Computed properties of Sc2In2N (R-3m)

The starting structure is a calculated one from the Alexandria database (agm005847816).

Method
Structure relaxed by r2SCAN in a DFT program. Relaxed separately: PBEsol.

Computing times, on virtual CPUs of a shared AMD EPYC server
Method | k-points | One run
r2SCAN | 13×13×13 | 70 s on 1 CPU
PBEsol | 13×13×13 | 63 s on 1 CPU
r2SCAN+rVV10 | 13×13×13 | 46 s on 1 CPU
HSE06 | 11×11×11 | 46 s on 12 CPUs
One run is the wall time to compute the 5-atom cell from scratch, at fixed geometry with those k-points, plus any analysis of its bands, orbitals and charges, which differs between methods.

The plasma energy is the unscreened one, from the bands' slopes on the Fermi surface, which was sampled on a fine grid of its own, and not on the k-mesh. It is not the plasmon's energy, which is shifted by transitions between bands. Among metals that have been measured, Drude fits to optical data mostly come within 10% of such values for simple and noble metals. They are up to about 40% lower for transition metals and their compounds, and lower still for strongly correlated ones. The mean over directions is a root mean square, and can be far from the value in any one direction: here the values in the basal plane and along c differ by a factor of up to 2.4. The product ρλ of resistivity and mean free path follows from the Fermi surface alone, which was sampled on a fine grid of its own, and not on the k-mesh. It assumes one mean free path λ for all electrons, and gives neither ρ nor λ by itself. The smaller it is, the less resistivity a thin film's or wire's surfaces add. As a guide to real films it is rough: among metals that have been measured, fits to resistivity against thickness match it for some, and are larger for most, at times tenfold. The mean over directions is a harmonic one, and can be far from the value in any one direction: here the values in the basal plane and along c differ by a factor of up to 4.1.

Structure
data_Sc2In2N
_symmetry_space_group_name_H-M 'R-3m'
_symmetry_Int_Tables_number 166
_cell_length_a 3.292
_cell_length_b 3.292
_cell_length_c 30.349
_cell_angle_alpha 90
_cell_angle_beta 90
_cell_angle_gamma 120
loop_
_atom_site_label
_atom_site_fract_x
_atom_site_fract_y
_atom_site_fract_z
N1 0 0 0
Sc1 0 0 0.2945
In1 0 0 0.4536

Properties
Property | r2SCAN | PBEsol
Formation energy (eV/atom) | −1.062 | −1.010
Volume per atom (Å³) | 18.99 | 18.49
Drude plasma energy (mean over directions), in eV | 5.01 | 4.99
Resistivity times mean free path, ρλ (mean over directions), in 10⁻¹⁶ Ω m² | 12.6 | 12.3

It has no band gap in r2SCAN, and the states at the Fermi level are mainly Sc d and In p. It has none in HSE06 either.

Stability
At 0 K, PBEsol finds an imaginary vibration in a supercell of 625 atoms, which may only come from too few k-points.